Relaxed structures: Se

In pure Se, one Se atom in 27 was replaced by Sb or Bi. All runs used one cell of 27 atoms, in which the atoms and the lattice relaxed.

Sb substituting for Se in Se (P3121), 1 in 27, relaxed in PBE+D3(BJ) (GPAW):
27
Lattice="6.1077 3.5263 5.1934 -0.032 6.9947 -5.1132 -6.0416 3.5251 5.1132" pbc="T T T"
Sb 0.587 5.947 -3.4
Se 0.538 7.937 -1.64
Se 0.998 3.487 0.03
Se -0.987 6.994 0.029
Se 3.029 7.025 0.053
Se -3.211 10.428 0.169
Se -1.546 2.703 1.713
Se -3.457 6.013 1.713
Se 0.52 6.145 1.741
Se 4.598 6.182 1.734
Se 2.509 9.718 1.722
Se 2.501 2.7 1.785
Se -1.555 9.643 1.773
Se 4.745 8.008 3.338
Se -1.53 4.418 3.392
Se -3.455 7.809 3.438
Se 0.54 7.898 3.446
Se 2.485 4.502 3.454
Se -1.501 11.423 3.454
Se 2.579 11.413 3.477
Se 5.028 3.516 5.146
Se 0.989 3.638 5.166
Se -0.98 7.02 5.174
Se 3.069 7.073 5.228
Se 1.094 10.435 5.182
Se 0.548 6.161 6.879
Se 0.566 7.891 8.591

Bi substituting for Se in Se (P3121), 1 in 27, relaxed in PBE+D3(BJ) (GPAW):
27
Lattice="6.1383 3.5439 5.2046 -0.0288 7.0249 -5.125 -6.0694 3.5374 5.125" pbc="T T T"
Bi 0.601 5.959 -3.408
Se 0.529 8.024 -1.594
Se 1.009 3.492 0.024
Se -0.992 7.038 0.037
Se 3.045 7.069 0.047
Se -3.162 10.493 0.15
Se -1.543 2.697 1.717
Se -3.451 6.002 1.717
Se 0.517 6.174 1.741
Se 4.604 6.203 1.732
Se 2.529 9.779 1.718
Se 2.496 2.718 1.796
Se -1.543 9.696 1.782
Se -1.515 4.434 3.379
Se -3.458 7.799 3.448
Se 4.723 8.004 3.364
Se 2.467 4.534 3.452
Se 0.544 7.915 3.452
Se -1.513 11.478 3.467
Se 2.602 11.454 3.49
Se 5.016 3.573 5.108
Se 0.999 3.687 5.187
Se -0.966 7.043 5.187
Se 1.135 10.451 5.191
Se 3.077 7.085 5.261
Se 0.555 6.196 6.898
Se 0.561 7.935 8.602
